Relaxed structures: Cu2ZnGeS4

In Cu2ZnGeS4, one Zn atom in 5 was replaced by Ag or Au. All runs used one cell of 40 atoms, in which the atoms and the lattice relaxed.

Cu2ZnGeS4 (I-42m), relaxed in SG4 (VASP):
{"group": "I-42m", "cell": {"a": 5.25, "c": 10.522}, "sites": [["Cu", "4d", 0, 0.5, 0.25], ["Ge", "2b", 0, 0, 0.5], ["S", "8i", 0.2432, 0.2432, 0.6283], ["Zn", "2a", 0, 0, 0]]}

Ag substituting for Zn in Cu2ZnGeS4 (I-42m), 1 in 5, relaxed in r2SCAN (our DFT code):
{"group": "I-4", "cell": {"a": 11.894, "c": 10.57}, "sites": [["Ag", "2a", 0, 0, 0], ["Cu", "2c", 0, 0.5, 0.25], ["Cu", "2d", 0, 0.5, 0.75], ["Cu", "8g", 0.1009, 0.7987, 0.7489], ["Cu", "8g", 0.101, 0.7979, 0.2497], ["Ge", "2b", 0, 0, 0.5], ["Ge", "8g", 0.0986, 0.3024, 0.0037], ["S", "8g", 0.0457, 0.6516, 0.8727], ["S", "8g", 0.0486, 0.1445, 0.6284], ["S", "8g", 0.0502, 0.6493, 0.3741], ["S", "8g", 0.0545, 0.164, 0.1346], ["S", "8g", 0.2425, 0.2523, 0.8749], ["Zn", "8g", 0.1028, 0.2986, 0.5013]]}

Ag substituting for Zn in Cu2ZnGeS4 (I-42m), 1 in 5, relaxed in PBEsol (our DFT code):
{"group": "I-4", "cell": {"a": 11.819, "c": 10.487}, "sites": [["Ag", "2a", 0, 0, 0], ["Cu", "2c", 0, 0.5, 0.25], ["Cu", "2d", 0, 0.5, 0.75], ["Cu", "8g", 0.1009, 0.7982, 0.2502], ["Cu", "8g", 0.101, 0.7988, 0.7484], ["Ge", "2b", 0, 0, 0.5], ["Ge", "8g", 0.0984, 0.3017, 0.0037], ["S", "8g", 0.0468, 0.6514, 0.8707], ["S", "8g", 0.049, 0.1458, 0.6301], ["S", "8g", 0.0497, 0.6494, 0.3722], ["S", "8g", 0.0536, 0.1612, 0.1356], ["S", "8g", 0.2437, 0.2516, 0.8731], ["Zn", "8g", 0.1025, 0.2989, 0.5012]]}

Ag substituting for Zn in Cu2ZnGeS4 (I-42m), 1 in 5, relaxed in SG4 (VASP):
{"group": "I-4", "cell": {"a": 11.809, "c": 10.471}, "sites": [["Ag", "2a", 0, 0, 0], ["Cu", "2c", 0, 0.5, 0.25], ["Cu", "2d", 0, 0.5, 0.75], ["Cu", "8g", 0.1009, 0.7988, 0.7487], ["Cu", "8g", 0.1011, 0.7979, 0.25], ["Ge", "2b", 0, 0, 0.5], ["Ge", "8g", 0.0984, 0.3021, 0.0037], ["S", "8g", 0.0463, 0.6514, 0.8712], ["S", "8g", 0.0489, 0.1451, 0.6298], ["S", "8g", 0.0498, 0.6494, 0.3727], ["S", "8g", 0.0537, 0.1618, 0.135], ["S", "8g", 0.2432, 0.252, 0.8736], ["Zn", "8g", 0.1027, 0.2985, 0.5014]]}

Ag substituting for Zn in Cu2ZnGeS4 (I-42m), 1 in 5, relaxed in r2SCAN+rVV10 (our DFT code):
{"group": "I-4", "cell": {"a": 11.846, "c": 10.523}, "sites": [["Ag", "2a", 0, 0, 0], ["Cu", "2c", 0, 0.5, 0.25], ["Cu", "2d", 0, 0.5, 0.75], ["Cu", "8g", 0.1008, 0.7987, 0.7488], ["Cu", "8g", 0.1013, 0.7978, 0.2498], ["Ge", "2b", 0, 0, 0.5], ["Ge", "8g", 0.0985, 0.3024, 0.0037], ["S", "8g", 0.0459, 0.6515, 0.8724], ["S", "8g", 0.0488, 0.1446, 0.6287], ["S", "8g", 0.0499, 0.6493, 0.3739], ["S", "8g", 0.0543, 0.1636, 0.1348], ["S", "8g", 0.2427, 0.2523, 0.8747], ["Zn", "8g", 0.1029, 0.2985, 0.5013]]}

Ag substituting for Zn in Cu2ZnGeS4 (I-42m), 1 in 5, relaxed in HSE06 (our DFT code):
{"group": "I-4", "cell": {"a": 11.956, "c": 10.664}, "sites": [["Ag", "2a", 0, 0, 0], ["Cu", "2c", 0, 0.5, 0.25], ["Cu", "2d", 0, 0.5, 0.75], ["Cu", "8g", 0.1007, 0.798, 0.2493], ["Cu", "8g", 0.1008, 0.7988, 0.7496], ["Ge", "2b", 0, 0, 0.5], ["Ge", "8g", 0.099, 0.3029, 0.0036], ["S", "8g", 0.0441, 0.6519, 0.8751], ["S", "8g", 0.0482, 0.1431, 0.6261], ["S", "8g", 0.0512, 0.649, 0.376], ["S", "8g", 0.055, 0.1654, 0.132], ["S", "8g", 0.2414, 0.2531, 0.8766], ["Zn", "8g", 0.103, 0.2985, 0.501]]}

Au substituting for Zn in Cu2ZnGeS4 (I-42m), 1 in 5, relaxed in r2SCAN (our DFT code):
{"group": "I-4", "cell": {"a": 11.881, "c": 10.575}, "sites": [["Au", "2a", 0, 0, 0], ["Cu", "2c", 0, 0.5, 0.25], ["Cu", "2d", 0, 0.5, 0.75], ["Cu", "8g", 0.1002, 0.798, 0.2497], ["Cu", "8g", 0.1015, 0.7993, 0.7491], ["Ge", "2b", 0, 0, 0.5], ["Ge", "8g", 0.0988, 0.3022, 0.0028], ["S", "8g", 0.0457, 0.6518, 0.8724], ["S", "8g", 0.0485, 0.1444, 0.6284], ["S", "8g", 0.0507, 0.6491, 0.374], ["S", "8g", 0.0539, 0.162, 0.1329], ["S", "8g", 0.243, 0.2518, 0.8746], ["Zn", "8g", 0.1024, 0.2987, 0.5015]]}

Au substituting for Zn in Cu2ZnGeS4 (I-42m), 1 in 5, relaxed in PBEsol (our DFT code):
{"group": "I-4", "cell": {"a": 11.81, "c": 10.492}, "sites": [["Au", "2a", 0, 0, 0], ["Cu", "2c", 0, 0.5, 0.25], ["Cu", "2d", 0, 0.5, 0.75], ["Cu", "8g", 0.1002, 0.7983, 0.2503], ["Cu", "8g", 0.1015, 0.7992, 0.7484], ["Ge", "2b", 0, 0, 0.5], ["Ge", "8g", 0.0986, 0.3016, 0.0029], ["S", "8g", 0.0469, 0.6515, 0.8705], ["S", "8g", 0.0488, 0.1457, 0.6301], ["S", "8g", 0.05, 0.6494, 0.3721], ["S", "8g", 0.0532, 0.1596, 0.1344], ["S", "8g", 0.2441, 0.2511, 0.8729], ["Zn", "8g", 0.1022, 0.299, 0.5014]]}

Au substituting for Zn in Cu2ZnGeS4 (I-42m), 1 in 5, relaxed in SG4 (VASP):
{"group": "I-4", "cell": {"a": 11.798, "c": 10.477}, "sites": [["Au", "2a", 0, 0, 0], ["Cu", "2c", 0, 0.5, 0.25], ["Cu", "2d", 0, 0.5, 0.75], ["Cu", "8g", 0.1004, 0.7981, 0.2501], ["Cu", "8g", 0.1015, 0.7993, 0.7488], ["Ge", "2b", 0, 0, 0.5], ["Ge", "8g", 0.0986, 0.3018, 0.0029], ["S", "8g", 0.0464, 0.6516, 0.871], ["S", "8g", 0.0486, 0.1451, 0.6298], ["S", "8g", 0.0502, 0.6493, 0.3726], ["S", "8g", 0.0532, 0.1601, 0.1336], ["S", "8g", 0.2436, 0.2514, 0.8733], ["Zn", "8g", 0.1023, 0.2987, 0.5015]]}

Au substituting for Zn in Cu2ZnGeS4 (I-42m), 1 in 5, relaxed in r2SCAN+rVV10 (our DFT code):
{"group": "I-4", "cell": {"a": 11.833, "c": 10.529}, "sites": [["Au", "2a", 0, 0, 0], ["Cu", "2c", 0, 0.5, 0.25], ["Cu", "2d", 0, 0.5, 0.75], ["Cu", "8g", 0.1004, 0.798, 0.2498], ["Cu", "8g", 0.1014, 0.7992, 0.749], ["Ge", "2b", 0, 0, 0.5], ["Ge", "8g", 0.0987, 0.3021, 0.0029], ["S", "8g", 0.046, 0.6517, 0.8721], ["S", "8g", 0.0486, 0.1446, 0.6287], ["S", "8g", 0.0504, 0.6492, 0.3738], ["S", "8g", 0.0537, 0.1618, 0.1333], ["S", "8g", 0.2431, 0.2517, 0.8744], ["Zn", "8g", 0.1025, 0.2987, 0.5016]]}

Au substituting for Zn in Cu2ZnGeS4 (I-42m), 1 in 5, relaxed in HSE06 (our DFT code):
{"group": "I-4", "cell": {"a": 11.944, "c": 10.66}, "sites": [["Au", "2a", 0, 0, 0], ["Cu", "2c", 0, 0.5, 0.25], ["Cu", "2d", 0, 0.5, 0.75], ["Cu", "8g", 0.0997, 0.7983, 0.2489], ["Cu", "8g", 0.1014, 0.7997, 0.7503], ["Ge", "2b", 0, 0, 0.5], ["Ge", "8g", 0.0994, 0.3028, 0.0023], ["S", "8g", 0.0442, 0.6519, 0.8749], ["S", "8g", 0.048, 0.143, 0.6262], ["S", "8g", 0.0519, 0.6489, 0.3758], ["S", "8g", 0.0543, 0.1631, 0.1293], ["S", "8g", 0.2421, 0.2527, 0.8761], ["Zn", "8g", 0.1024, 0.2985, 0.5013]]}
